Relaxed structures: InAlSe3

In InAlSe3, every In atom was replaced by Ga, Y or Bi. Each began in the structure of InAlSe3, and the atoms and the lattice relaxed within its symmetry.

YAlSe3 (R3c), relaxed in PBE (GPAW):
{"group": "R3c", "cell": {"a": 6.913, "c": 17.904}, "sites": [["Al", "6a", 0, 0, 0.151], ["Se", "18b", 0.0129, 0.3905, 0.4137], ["Y", "6a", 0, 0, 0.358]]}

GaAlSe3 (R3c), held on the lattice of InAlSe3, relaxed in PBE (GPAW):
{"group": "R3c", "cell": {"a": 6.73, "c": 18.021}, "sites": [["Al", "6a", 0, 0, 0.3486], ["Ga", "6a", 0, 0, 0.1468], ["Se", "18b", 0.0361, 0.363, 0.9182]]}
